Relaxed structures: Hf4ZrC5

Biaxial strain was applied to Hf4ZrC5 in the (0001) plane. Positive strain is tensile. Indices refer to the conventional cell of the ordered crystal (R-3m). On the cubic axes of the simpler crystal in which Zr and Hf aren't told apart, (0001) is of the type {111}. The atoms and the rest of the lattice relaxed, so that the only stress is the imposed one.

Hf4ZrC5 (R-3m), -0.75% biaxial strain in the (0001) plane, relaxed in PBEsol (VASP):
{"group": "R-3m", "cell": {"a": 3.241, "c": 40.166}, "sites": [["C", "3b", 0, 0, 0.5], ["C", "6c", 0, 0, 0.1003], ["C", "6c", 0, 0, 0.2993], ["Hf", "6c", 0, 0, 0.1999], ["Hf", "6c", 0, 0, 0.4004], ["Zr", "3a", 0, 0, 0]]}

Hf4ZrC5 (R-3m), -1.5% biaxial strain in the (0001) plane, relaxed in PBEsol (VASP):
{"group": "R-3m", "cell": {"a": 3.217, "c": 40.339}, "sites": [["C", "3b", 0, 0, 0.5], ["C", "6c", 0, 0, 0.1003], ["C", "6c", 0, 0, 0.2993], ["Hf", "6c", 0, 0, 0.1999], ["Hf", "6c", 0, 0, 0.4005], ["Zr", "3a", 0, 0, 0]]}

Hf4ZrC5 (R-3m), -2.25% biaxial strain in the (0001) plane, relaxed in PBEsol (VASP):
{"group": "R-3m", "cell": {"a": 3.192, "c": 40.513}, "sites": [["C", "3b", 0, 0, 0.5], ["C", "6c", 0, 0, 0.1003], ["C", "6c", 0, 0, 0.2993], ["Hf", "6c", 0, 0, 0.1999], ["Hf", "6c", 0, 0, 0.4005], ["Zr", "3a", 0, 0, 0]]}

Hf4ZrC5 (R-3m), -2.25% biaxial strain in the (0001) plane, other dimensions held, relaxed in PBEsol (VASP):
{"group": "R-3m", "cell": {"a": 3.192, "c": 39.995}, "sites": [["C", "3b", 0, 0, 0.5], ["C", "6c", 0, 0, 0.1003], ["C", "6c", 0, 0, 0.2993], ["Hf", "6c", 0, 0, 0.1999], ["Hf", "6c", 0, 0, 0.4005], ["Zr", "3a", 0, 0, 0]]}
